Computed properties of NbCrPt6 (P4/mmm)

NbCrPt6 was modelled from VCrPt6 (P4/mmm) by replacing V by Nb.

Method
The geometry is from PBEsol (VASP, 500 eV cutoff) under symmetry constraints. Values from the machine-learned potential SevenNet-l3i5 follow a separate relaxation.

Computing times, on virtual CPUs of a shared Intel Xeon server
Method | k-points | One run
PBEsol (VASP) | 9×9×5 | not given
r2SCAN (VASP) | 9×9×5 | not given
SevenNet-l3i5 | n/a | under 1 s on 1 CPU
PBEsol+DMFT (w2dynamics) | 10×10×6 | 18 min on 8 CPUs
One run is the wall time to compute the 8-atom cell from scratch, at fixed geometry with those k-points, plus any analysis of its bands, orbitals and charges, which differs between methods. DMFT's k-points and times are for primitive cells, which can have fewer atoms, and one run covers its bands and all the iterations of its loop.

In a related crystal, the magnetocrystalline anisotropy (positive for an easy axis) still moved with levels on about a quarter more k-points along each axis than its usual fine mesh. The anisotropy is the energy with the spins across an axis, as a mean over such directions, less that with them along it. Here that axis is the crystal's main axis of symmetry. It is the spin-orbit part alone, with no dipolar or shape energy, for a perfectly ordered crystal at 0 K, from the magnetic force theorem on a finer k-mesh than the one listed (in the first method, 17×17×8). In tests on 17 metals, PBEsol gave the measured sign for 16, but came within a factor of two for only 10. Bulk NbCrPt6 was computed with parallel spins. At its relaxed geometry under PBEsol, one antiparallel start ends about 45 meV per magnetic atom higher, and no other order was tried.

Structure
The crystal is tetragonal (P4/mmm). Its primitive cell in JSON:
{"lattice_angstrom": [[3.9166, 0.0, 0.0], [0.0, 3.9166, 0.0], [0.0, 0.0, 7.8085]], "species": ["Nb", "Cr", "Pt", "Pt", "Pt", "Pt", "Pt", "Pt"], "fractional": [[0.0, 0.0, 0.0], [0.0, 0.0, 0.5], [0.5, 0.5, 0.0], [0.5, 0.5, 0.5], [0.0, 0.5, 0.2487], [0.0, 0.5, 0.7513], [0.5, 0.0, 0.2487], [0.5, 0.0, 0.7513]]}

Properties
Property | PBEsol | SevenNet-l3i5
Formation energy (eV/atom) | −0.453 | −0.418
Spin moment per atom (μB) | 0.43 | n/a
Volume per atom (Å³) | 14.97 | 15.68
Magnetocrystalline anisotropy (positive for an easy axis), in meV/atom | 0.163 | n/a

It has no band gap in PBEsol, and the states at the Fermi level are mainly Pt d and Cr d. Dynamical mean-field theory (PBEsol+DMFT in w2dynamics; U = 4.5 eV and J = 0.7 eV on Cr d; U = 3 eV and J = 0.48 eV on Nb d) describes the paramagnet at 600 K. Such results depend on U and J. The paramagnet is a metal whose carriers scatter strongly off the large moments of Cr, so no mass enhancement is given. It has unscreened d moments of up to 4.0 μB.

Stability
At 0 K, SevenNet-l3i5 finds it unstable, with imaginary vibration in a supercell of 32 atoms (down to 36i cm⁻¹).